Orthorhombic Au2GaSn2 from first principles

The starting structure is a calculated one from the Alexandria database (agm005830330).

We optimised the atoms and lattice with plane-wave r2SCAN in our DFT code, keeping the symmetry. For comparison we relaxed it with PBEsol (our DFT code) and the machine-learned potential MACE-MPA-0.

Computing times, on virtual CPUs of a shared AMD EPYC server
Method | k-points | One run
r2SCAN (our DFT code) | 8×8×4 | 3.8 min on 1 CPU
r2SCAN (VASP) | 8×8×4 | not given
PBEsol (our DFT code) | 8×8×4 | 2.1 min on 1 CPU
OFR2 (VASP) | 8×8×4 | not given
r2SCAN+SOC (our DFT code) | 8×8×4 | 1.8 min on 6 CPUs
HSE06 (our DFT code) | 8×8×4 | 94 s on 12 CPUs
HSE12s (our DFT code) | 8×8×4 | 87 s on 12 CPUs
MACE-MPA-0 | n/a | under 1 s on 1 CPU
One run is the wall time to compute the 10-atom cell from scratch, at fixed geometry with those k-points, plus any analysis of its bands, orbitals and charges, which differs between methods.

The density of states is a broadened average over interpolated bands, and can be 20% or more from the value at the Fermi level itself. The k-mesh alone can make changes of about 3% in the density of states, so its trend here is hardly resolved.

{"space_group": "Cmc21 (No. 36)", "abc_angstrom": [4.295, 13.02, 8.616], "angles": [90, 90, 90], "sites": [["Ga", "4a", 0, 0.359, 0.3877], ["Sn", "4a", 0, 0.1219, 0.3073], ["Sn", "4a", 0, 0.4317, 0.0869], ["Au", "4a", 0, 0.0511, 0.0033], ["Au", "4a", 0, 0.7429, 0.4033]]}

At 0 K, PBEsol finds no imaginary vibration at the zone centre.

Formation energy (eV/atom): r2SCAN gives −0.110, PBEsol gives −0.146, MACE-MPA-0 gives −0.142
Volume per atom (Å³): r2SCAN gives 24.09, PBEsol gives 23.67, MACE-MPA-0 gives 25.18
Bulk modulus (GPa): PBEsol gives 72, MACE-MPA-0 gives 53
Density of states at E_F (states/eV per atom): r2SCAN gives 0.25, PBEsol gives 0.26
Shear modulus (GPa): PBEsol gives 19, MACE-MPA-0 gives 13
Debye temperature from elasticity (K): PBEsol gives 163, MACE-MPA-0 gives 136
Highest phonon at Γ (cm⁻¹): PBEsol gives 201, MACE-MPA-0 gives 175

It has no band gap in r2SCAN. It has none in HSE06 or HSE12s either.